Relaxed structures: Cd3ZnS2Se2

In Cd3ZnS2Se2, every Cd atom was replaced by Be, Mg, Hg or Pb. Each began in the structure of Cd3ZnS2Se2, and the atoms and the lattice relaxed within its symmetry.

Cd3ZnS2Se2 (I4/mmm), unstable to distortion according to a learned potential, relaxed in PBE (VASP):
{"group": "I4/mmm", "cell": {"a": 5.536, "c": 11.114}, "sites": [["Cd", "2b", 0, 0, 0.5], ["Cd", "4d", 0, 0.5, 0.25], ["S", "4e", 0, 0, 0.2304], ["Se", "4c", 0, 0.5, 0], ["Zn", "2a", 0, 0, 0]]}

Mg3ZnS2Se2 (I4/mmm), unstable to distortion according to a learned potential, relaxed in PBE (VASP):
{"group": "I4/mmm", "cell": {"a": 5.327, "c": 10.734}, "sites": [["Mg", "2b", 0, 0, 0.5], ["Mg", "4d", 0, 0.5, 0.25], ["S", "4e", 0, 0, 0.2472], ["Se", "4c", 0, 0.5, 0], ["Zn", "2a", 0, 0, 0]]}

Hg3ZnS2Se2 (I4/mmm), held on the lattice of Cd3ZnS2Se2, relaxed in PBE (VASP):
{"group": "I4/mmm", "cell": {"a": 5.536, "c": 11.114}, "sites": [["Hg", "2b", 0, 0, 0.5], ["Hg", "4d", 0, 0.5, 0.25], ["S", "4e", 0, 0, 0.2193], ["Se", "4c", 0, 0.5, 0], ["Zn", "2a", 0, 0, 0]]}
